Relaxed structures from a DFT study of Ti on Ta's site in Ta3N5 (Cmcm)

They can include metastable forms and reference structures, such as a clean host or a free molecule. Learned potentials proposed many of the starting structures, and made any amorphous part.

A periodic cell (N50Ta29Ti, net moment 1 μB), relaxed in DD-RSH-CAM:
80
Lattice="0 -10.2616 0 0 0 10.2984 -9.6807 -5.1308 0" pbc="T T T"
Ta -3.855 -11.636 0.631
Ta -9.676 -6.478 0.641
Ta -5.818 -6.505 0.626
Ta -1.936 -6.533 0.649
Ta -7.739 -11.665 0.651
N -0.002 -7.25 0.725
N -5.806 -12.239 0.756
N -7.74 -7.119 0.776
N -3.875 -7.112 0.754
N -1.94 -1.993 0.773
N -7.769 -9.801 1.213
N -3.876 -9.777 1.22
N -1.913 -4.671 1.216
N -5.812 -4.645 1.218
N -9.678 -15.128 1.817
N -7.743 -12.631 2.571
Ta -7.776 -8.263 2.572
Ta -3.877 -8.235 2.574
Ti -0.016 -8.183 2.569
N -5.798 -7.566 2.574
N -1.94 -7.501 2.572
Ta -5.824 -3.104 2.572
Ta -1.922 -3.133 2.58
N -0.005 -2.542 2.574
N -3.885 -2.428 2.572
N -0.007 -10.014 3.282
N -7.766 -9.801 3.933
N -3.869 -9.776 3.93
N -1.911 -4.671 3.935
N -5.809 -4.645 3.931
N -5.81 -12.241 4.389
N -0.002 -7.26 4.421
N -7.741 -7.115 4.367
N -3.875 -7.11 4.389
N -1.943 -1.99 4.372
Ta -7.744 -11.664 4.5
Ta -3.858 -11.634 4.521
Ta -9.678 -6.459 4.497
Ta -5.822 -6.504 4.522
Ta -1.938 -6.534 4.503
Ta -7.764 -8.889 5.748
Ta -3.893 -8.888 5.754
Ta -5.786 -3.756 5.754
Ta -1.92 -3.755 5.755
N -7.718 -13.416 5.943
Ta 0 -8.758 5.919
N -9.677 -8.251 5.91
N -5.821 -8.281 5.92
N -1.956 -8.282 5.942
N -3.856 -3.15 5.918
N -0.001 -0.405 6.288
N -7.749 -10.738 6.358
N -3.869 -10.733 6.361
N -5.806 -5.604 6.36
N -1.937 -5.608 6.359
N -9.679 -12.96 7.728
N -5.77 -12.911 7.725
Ta -7.625 -12.214 7.725
Ta -3.821 -12.246 7.725
N -7.759 -7.788 7.724
N -3.902 -7.786 7.725
Ta -9.664 -7.095 7.72
Ta -5.831 -7.117 7.723
Ta -2.035 -7.083 7.727
N -1.912 -2.663 7.721
N -7.737 -10.736 9.081
N -3.857 -10.735 9.085
N -5.804 -5.604 9.085
N -1.944 -5.607 9.084
N -9.666 -5.537 9.157
N -7.72 -13.413 9.51
Ta -0.004 -8.759 9.534
N -9.678 -8.255 9.53
N -5.822 -8.284 9.528
N -1.956 -8.287 9.508
N -3.856 -3.151 9.53
Ta -7.764 -8.89 9.691
Ta -3.898 -8.889 9.693
Ta -5.789 -3.756 9.689
Ta -1.924 -3.754 9.7

A periodic cell (N50Ta29Ti, charge -1), relaxed in DD-RSH-CAM:
80
Lattice="0 -10.2616 0 0 0 10.2984 -9.6807 -5.1308 0" pbc="T T T"
Ta -7.753 -11.65 0.644
Ta -3.866 -11.635 0.617
Ta -9.678 -6.477 0.631
Ta -5.805 -6.505 0.62
Ta -1.915 -6.521 0.649
N -9.679 -12.238 0.776
N -5.805 -12.246 0.762
N -7.746 -7.109 0.763
N -3.876 -7.115 0.759
N -1.935 -1.974 0.765
N -7.748 -9.783 1.219
N -3.873 -9.783 1.216
N -0.002 -9.772 1.227
N -5.815 -4.653 1.217
N -1.939 -4.651 1.217
N -7.745 -12.686 2.573
Ta -7.757 -8.251 2.57
Ta -3.869 -8.249 2.571
Ti -0.014 -8.235 2.576
N -5.81 -7.564 2.571
N -1.942 -7.554 2.57
Ta -5.834 -3.118 2.571
Ta -1.948 -3.121 2.57
N -3.876 -2.436 2.571
N -0.003 -2.444 2.571
N -9.679 -14.904 3.921
N -7.74 -9.781 3.929
N -3.868 -9.783 3.93
N -5.808 -4.652 3.931
N -1.936 -4.651 3.928
N -5.807 -12.245 4.381
N -7.747 -7.106 4.376
N -3.877 -7.115 4.382
N -0.003 -7.109 4.362
N -1.937 -1.976 4.378
Ta -7.757 -11.65 4.499
Ta -3.869 -11.635 4.53
Ta -5.809 -6.504 4.527
Ta -1.922 -6.516 4.503
Ta 0.001 -1.348 4.521
Ta -0.001 -8.885 5.722
Ta -7.749 -8.901 5.76
Ta -3.871 -8.888 5.763
Ta -5.808 -3.758 5.764
Ta -1.929 -3.769 5.761
N -7.74 -13.41 5.907
N -9.676 -8.284 5.917
N -5.808 -8.285 5.916
N -1.934 -8.28 5.91
N -3.865 -3.154 5.915
N -7.753 -10.746 6.359
N -3.873 -10.742 6.364
N -9.679 -5.604 6.36
N -5.809 -5.611 6.364
N -1.927 -5.615 6.357
N -5.804 -12.957 7.722
N -9.674 -12.938 7.724
Ta -7.741 -12.267 7.721
Ta -3.856 -12.273 7.724
N -7.74 -7.819 7.724
N -3.866 -7.826 7.723
Ta -9.666 -7.131 7.726
Ta -5.795 -7.142 7.724
Ta -1.909 -7.137 7.726
N -1.929 -2.688 7.721
N -7.743 -10.747 9.085
N -3.867 -10.742 9.078
N -9.674 -5.605 9.083
N -5.801 -5.612 9.079
N -1.924 -5.616 9.082
N -7.74 -13.413 9.537
N -9.678 -8.29 9.526
N -5.808 -8.286 9.53
N -1.934 -8.279 9.538
N -3.866 -3.155 9.53
Ta -7.752 -8.899 9.681
Ta -3.874 -8.887 9.679
Ta -0.001 -8.884 9.72
Ta -5.811 -3.758 9.679
Ta -1.932 -3.772 9.68

A periodic cell (N50Ta29Ti, charge -2, net moment 1 μB), relaxed in DD-RSH-CAM:
80
Lattice="0 -10.2616 0 0 0 10.2984 -9.6807 -5.1308 0" pbc="T T T"
Ta -3.861 -11.636 0.608
Ta -9.676 -6.484 0.606
Ta -5.808 -6.504 0.613
N -5.787 -12.253 0.737
N -9.68 -12.214 0.714
Ta -7.758 -11.663 0.651
N -3.892 -7.126 0.729
Ta -1.912 -6.533 0.653
N -7.745 -7.117 0.756
N -1.931 -1.98 0.761
N -9.676 -14.926 1.185
N -7.746 -9.787 1.214
N -3.868 -9.783 1.213
N -5.813 -4.651 1.212
N -1.938 -4.655 1.213
N -7.682 -12.626 2.566
Ti -0.004 -8.254 2.564
Ta -7.758 -8.249 2.567
Ta -3.871 -8.236 2.567
N -9.679 -7.583 2.568
N -5.814 -7.546 2.567
N -2.004 -7.492 2.567
Ta -5.822 -3.099 2.566
Ta -1.94 -3.117 2.567
N -3.863 -2.421 2.566
N -7.74 -9.787 3.923
N -3.867 -9.783 3.924
N -5.811 -4.651 3.925
N -1.937 -4.655 3.924
N -9.679 -14.927 3.951
N -5.787 -12.254 4.395
N -7.745 -7.117 4.376
N -3.893 -7.126 4.403
N 0 -7.084 4.414
N -1.933 -1.98 4.373
Ta -7.76 -11.663 4.488
Ta -3.863 -11.635 4.53
Ta -9.679 -6.484 4.533
Ta -5.811 -6.503 4.525
Ta -1.914 -6.532 4.484
Ta -9.678 -14.03 5.718
Ta -7.748 -8.912 5.753
Ta -3.872 -8.885 5.755
Ta -5.805 -3.758 5.755
Ta -1.933 -3.784 5.755
N -7.737 -13.419 5.904
N -9.676 -8.31 5.92
N -5.81 -8.291 5.918
N -1.933 -8.287 5.906
N -3.862 -3.16 5.915
N -7.725 -10.748 6.358
N -3.864 -10.744 6.36
N -9.678 -5.619 6.374
N -5.81 -5.613 6.361
N -1.952 -5.617 6.358
N -5.799 -12.96 7.718
N -9.674 -12.921 7.718
Ta -7.736 -12.269 7.718
Ta -3.849 -12.278 7.718
N -7.738 -7.822 7.719
N -3.87 -7.832 7.718
Ta -9.666 -7.151 7.719
Ta -5.8 -7.15 7.719
Ta -1.909 -7.14 7.718
N -1.932 -2.689 7.718
N -7.719 -10.749 9.073
N -3.861 -10.744 9.072
N -9.677 -5.619 9.063
N -5.808 -5.613 9.072
N -1.948 -5.618 9.072
N -7.737 -13.419 9.531
N -9.677 -8.313 9.517
N -5.811 -8.292 9.518
N -1.935 -8.288 9.529
N -3.861 -3.161 9.521
Ta -7.75 -8.913 9.678
Ta -3.876 -8.885 9.676
Ta 0 -8.894 9.712
Ta -5.808 -3.757 9.676
Ta -1.934 -3.785 9.678
